Relaxed structures: WMoTe4

One point defect at a time was put into WMoTe4: Mo vacancy; W vacancy. The perfect cell has 24 atoms. Its lattice was held, and the atoms relaxed.

A neutral Mo vacancy in WMoTe4 (P21/m), 24-atom cell, relaxed in PBE+D3(BJ):
23
Lattice="0 -6.9639 0 6.3004 -3.4819 0.0056 -0.9295 3.4819 13.3904" pbc="T T T"
W 1.027 -6.087 0.06
W 1.027 -2.617 0.06
Te 3.517 -6.084 1.396
Te 3.517 -2.621 1.396
Te 0.4 -0.87 2.049
Te 0.404 -4.352 2.056
Te 3.171 -0.87 4.633
Te 3.769 -4.352 4.822
Te 0.099 -2.737 5.334
Te 0.099 0.997 5.334
Mo 3.964 -6.344 6.729
Mo 3.964 -2.361 6.729
Mo 1.583 -0.87 6.796
Te 5.361 -4.352 8.131
Te 5.471 -7.834 8.336
Te 2.167 -6.015 8.639
Te 2.167 -2.69 8.639
Te 4.777 -6.09 11.26
Te 4.777 -2.614 11.26
Te 1.661 -4.352 11.925
Te 1.675 -0.87 11.888
W 4.158 -0.87 13.239
W 4.149 -4.352 13.255
